Computed properties of Ti4AuInN2 (P-6m2)

The starting structure is a calculated one from the Open Quantum Materials Database.

How was it computed?
The geometry is from r2SCAN (our DFT code, 500 eV cutoff) under symmetry constraints. Values from PBEsol (our DFT code) follow a separate relaxation.

Computing times, on virtual CPUs of a shared AMD EPYC server
Method | k-points | One run
r2SCAN (our DFT code) | 14×14×3 | 53 s on 1 CPU
PBEsol (our DFT code) | 14×14×3 | 33 s on 1 CPU
r2SCAN+SOC (VASP) | 14×14×3 | not given
MGGAC (VASP) | 14×14×3 | not given
HSE06 (our DFT code) | 11×11×3 | 35 s on 6 CPUs
HSEsol (our DFT code) | 11×11×3 | 32 s on 6 CPUs
One run is the wall time to compute the 8-atom cell from scratch, at fixed geometry with those k-points, plus any analysis of its bands, orbitals and charges, which differs between methods.

The resistivity is only the part that phonons cause in a perfect, ordered crystal, by the Boltzmann equation with harmonic phonons and no thermal expansion. In tests, half of 74 compounds measured 1.1 to 2 times r2SCAN's value, or 1.2 to 2.1 times PBEsol's, in part from their defects. A quarter measured more, carbides often several times as much, and a few about a third less than was computed. Spin-orbit coupling is left out, and can matter with Au: in tests with Ta, W, Re, Ir and Pt, leaving it out put the resistivity 4 to 36% low. The mean over directions is the inverse of the mean conductivity, and is near a polycrystal's value.

Where are the atoms?
data_Ti4AuInN2
_symmetry_space_group_name_H-M 'P-6m2'
_symmetry_Int_Tables_number 187
_cell_length_a 3.057
_cell_length_b 3.057
_cell_length_c 13.674
_cell_angle_alpha 90
_cell_angle_beta 90
_cell_angle_gamma 120
loop_
_atom_site_label
_atom_site_fract_x
_atom_site_fract_y
_atom_site_fract_z
N1 0.3333 0.6667 0.2437
Ti1 0.6667 0.3333 0.3251
Ti2 0 0 0.1623
In1 0 0 0.5
Au1 0.6667 0.3333 0

What does the calculation predict?
Formation energy (eV/atom): r2SCAN gives −1.225, PBEsol gives −1.229
Volume per atom (Å³): r2SCAN gives 13.83, PBEsol gives 13.53
Resistivity from phonons at 300 K (mean over directions), in μΩ cm: r2SCAN gives 39.1, PBEsol gives 43.9
Bulk modulus (GPa): PBEsol gives 170

It has no band gap in r2SCAN, and the states at the Fermi level are mainly Ti d. It has none in HSE06 or HSEsol either.

What is known of its stability?
At 0 K, r2SCAN finds no imaginary vibration in a supercell of 400 atoms.